Crystal record: Fe2CuNi5 (Pmmm)

This crystal was modelled from Fe2CoNi5 (Pmmm; itself made from Ni3Fe by substitution) by replacing Co by Cu.

How was it computed?
The DFT code relaxed the cell in PBE, with the DFT code's soft PAW datasets, plane waves to 420 eV, Gaussian smearing of 0.1 eV. A copy was also relaxed with the machine-learned potential SevenNet-0.

Computing times, on virtual CPUs of a shared Intel Xeon (Granite Rapids) server
Method | k-points | Work | Runs | Total CPU time
PBE | 11×11×6 | 6 cells of 8 atoms, relaxed | 44 | 2.6 h
SevenNet-0 | n/a | 6 cells of 8 atoms, relaxed, some with phonons and elastic constants | 199 | 1.9 min
This crystal was computed as one of a series. A total includes any relaxation, mostly from another method's geometry, and further runs for band edges, spin states, other properties or references, whose cells and meshes can differ.

The density of states is a broadened average over interpolated bands, and can be 20% or more from the value at the Fermi level itself. Bulk Fe2CuNi5 was computed with parallel spins. At its relaxed geometry under PBE, the lower of two antiparallel starts ends within 15 meV per magnetic atom, so the true order is left open. A review of the runs doubts the density of states from PBE, as the average over energy may be far from the value at the Fermi level itself, and can even change the other way.

Where are the atoms?
{"space_group": "Pmmm (No. 47)", "abc_angstrom": [3.51, 3.579, 7.185], "angles": [90, 90, 90], "sites": [["Fe", "2q", 0, 0, 0.255], ["Cu", "1e", 0, 0.5, 0], ["Ni", "1g", 0, 0.5, 0.5], ["Ni", "1d", 0.5, 0, 0.5], ["Ni", "2t", 0.5, 0.5, 0.2529], ["Ni", "1b", 0.5, 0, 0]]}

What is known of its stability?
At 0 K, SevenNet-0 finds no imaginary vibration in a supercell of 64 atoms.

What does the calculation predict?
Property | Method and value
Formation energy (eV/atom) | PBE gives −0.041, SevenNet-0 gives 0.016
Spin moment per atom (μB) | PBE gives 1.12
Volume per atom (Å³) | PBE gives 11.28, SevenNet-0 gives 11.18
Bulk modulus (GPa) | SevenNet-0 gives 166
Density of states at E_F (states/eV per atom) | PBE gives 0.74

It has no band gap in PBE, and the states at the Fermi level are mainly Ni d and Fe d.